Computed properties of Pd2SeS (P42)

Pd2SeS was built from PdSe (P42/m) by replacing 50% of the Se by S in an ordered pattern.

Method
r2SCAN: meta-GGA DFT (VASP), gave the structure
HSE06: hybrid DFT (VASP), at the r2SCAN geometry
PBEsol: plane-wave DFT (VASP), relaxed for itself

Computing times, on virtual CPUs of a shared Intel Xeon server
Method | k-points | One run
r2SCAN (VASP) | 5×5×5 | not given
r2SCAN (GPAW) | 5×5×5 | 4.8 min on 8 CPUs
PBEsol (VASP) | 5×5×5 | not given
OFR2 (VASP) | 5×5×5 | not given
HSEsol (VASP) | 3×3×3 | not given
HSE06 (VASP) | 3×3×3 | not given
One run is the wall time to compute the 16-atom cell from scratch, at fixed geometry with those k-points, plus any analysis of its bands, orbitals and charges, which differs between methods.

The formation energy's elemental references include the S8 molecule. The density of states is a broadened average over interpolated bands, and can be 20% or more from the value at the Fermi level itself.

Structure
The crystal is tetragonal (P42). Its primitive cell in fractional coordinates:
a, b, c = 6.638, 6.638, 6.806 Å; α, β, γ = 90°, 90°, 90°
S 0.1949 0.3065 0.2283
S 0.6935 0.1949 0.7283
S 0.8051 0.6935 0.2283
S 0.3065 0.8051 0.7283
Se 0.809 0.6902 0.7706
Se 0.3098 0.809 0.2706
Se 0.191 0.3098 0.7706
Se 0.6902 0.191 0.2706
Pd 0 0.5 0.0103
Pd 0.5 0 0.5103
Pd 0 0 0.2475
Pd 0 0 0.7475
Pd 0.4681 0.2588 0.9971
Pd 0.5319 0.7412 0.9971
Pd 0.7412 0.4681 0.4971
Pd 0.2588 0.5319 0.4971

Properties
Band gap (eV): r2SCAN gives 0.02, HSE06 gives 0.53, PBEsol gives 0.00
Formation energy (eV/atom): r2SCAN gives −0.416, PBEsol gives −0.356
Volume per atom (Å³): r2SCAN gives 18.74, PBEsol gives 18.20
Density of states within 0.4 eV of E_F (states/eV per atom): PBEsol gives 0.38

Stability
At 0 K, the machine-learned potential PET-MAD-S 1.6 finds no imaginary vibration at the zone centre. Its r2SCAN energy of mixing from PdSe and PdS in the P42/m structure is +23 meV/atom.